Relaxed structures: Ca6SnGeO2

Biaxial strain was applied to Ca6SnGeO2 in the (001) plane. Positive strain is tensile. The atoms and the rest of the lattice relaxed, so that the only stress is the imposed one.

Ca6SnGeO2 (P4/mmm), -1.2% biaxial strain in the (001) plane, relaxed in PBEsol (Quantum ESPRESSO):
{"group": "P4/mmm", "cell": {"a": 6.601, "c": 4.748}, "sites": [["Ca", "2f", 0, 0.5, 0], ["Ca", "4k", 0.2466, 0.2466, 0.5], ["Ge", "1a", 0, 0, 0], ["O", "2e", 0, 0.5, 0.5], ["Sn", "1c", 0.5, 0.5, 0]]}

Ca6SnGeO2 (P4/mmm), +1.2% biaxial strain in the (001) plane, relaxed in PBEsol (Quantum ESPRESSO):
{"group": "P4/mmm", "cell": {"a": 6.761, "c": 4.692}, "sites": [["Ca", "2f", 0, 0.5, 0], ["Ca", "4k", 0.2464, 0.2464, 0.5], ["Ge", "1a", 0, 0, 0], ["O", "2e", 0, 0.5, 0.5], ["Sn", "1c", 0.5, 0.5, 0]]}

Ca6SnGeO2 (P4/mmm), +2.4% biaxial strain in the (001) plane, relaxed in PBEsol (Quantum ESPRESSO):
{"group": "P4/mmm", "cell": {"a": 6.841, "c": 4.667}, "sites": [["Ca", "2f", 0, 0.5, 0], ["Ca", "4k", 0.2463, 0.2463, 0.5], ["Ge", "1a", 0, 0, 0], ["O", "2e", 0, 0.5, 0.5], ["Sn", "1c", 0.5, 0.5, 0]]}

Ca6SnGeO2 (P4/mmm), +2.4% biaxial strain in the (001) plane, other dimensions held, relaxed in PBEsol (Quantum ESPRESSO):
{"group": "P4/mmm", "cell": {"a": 6.841, "c": 4.717}, "sites": [["Ca", "2f", 0, 0.5, 0], ["Ca", "4k", 0.2465, 0.2465, 0.5], ["Ge", "1a", 0, 0, 0], ["O", "2e", 0, 0.5, 0.5], ["Sn", "1c", 0.5, 0.5, 0]]}
